Magnetic moments of Sm3Co9Ga2Si4 (Cmmm)

The starting structure is that of LaCo3Ga2 (Cmmm), with La replaced by Sm, and the Ga on one of its sites replaced by Si.

VASP relaxed the atoms and the lattice in PBE, with PBE PAW potentials (Si, Co, Ga_d, Sm_3), a 520 eV cutoff, Gaussian smearing of 0.1 eV and 4×4×7 k-points along the computed cell's own vectors. The spins are collinear and spin–orbit coupling is left out, so no moment has an orbital part. An atom's moment is the part within a sphere round it, so the atoms' moments needn't add up to the cell's.

Computing times, on virtual CPUs of a shared Intel Xeon server
Method | k-points | Work | Runs | Total CPU time
PBE (VASP) | 4×4×7 | 1 cell of 18 atoms, relaxed | 4 | 3.9 h
A total includes any relaxation, mostly from another method's geometry, and further runs for band edges, spin states, other properties or references, whose cells and meshes can differ.

A machine-learned potential finds that the relaxed structure, once disturbed, distorts and gains about 51 meV per atom or more. The 4f electrons of Sm are frozen in the core, as in Sm³⁺, so no computed moment includes theirs. By Hund's rules the free ion has 0.71 μB, from spin and orbit together, and a crystal's field can lower that. The PBE formation energy is against the pure elements, each relaxed by the same method, and has no fitted corrections. In a test on known compounds, such values lay typically 0.05 eV per atom from measured enthalpies, and over 0.18 in one case of ten. It doesn't show whether the crystal is stable against other compounds.

The crystal is orthorhombic, Cmmm (No. 65), with a = 9.021 Å, b = 15.905 Å, c = 3.625 Å. These and the sites are of the conventional cell, and the computed one has 18 atoms.

Element | Site | Position | Spin moment in PBE, without the 4f electrons of Sm (μB)
Si | 8q | 0.1601, 0.1641, 1/2 | 0.00
Co | 2b | 0, 1/2, 0 | 0.00
Co | 4e | 1/4, 1/4, 0 | 0.00
Co | 4i | 0, 0.1776, 0 | 0.00
Co | 8p | 0.2601, 0.0930, 0 | 0.00
Ga | 4h | 0.3183, 0, 1/2 | 0.00
Sm | 2a | 0, 0, 0 | 0.00
Sm | 4j | 0, 0.3338, 1/2 | 0.00

Net spin moment of the 18-atom cell, without the 4f electrons of Sm: PBE gives 0.00 μB
Formation energy: PBE gives −0.504 eV/atom
Volume: PBE gives 14.45 Å³ per atom

In PBE the state given has no atom with a moment of 0.1 μB or more, and no gap or one of under 0.1 eV. Its spins started with sizes of 2.5 μB on Co. The crystal was first relaxed from a start with parallel spins, and two other patterns of signs were then tried at that geometry. Both ended with much the same moments as the first. An order that wasn't tried may lie lower. The relaxation kept the symmetry of the atoms and their starting spins. Any distortions of under 0.02 Å were then averaged out.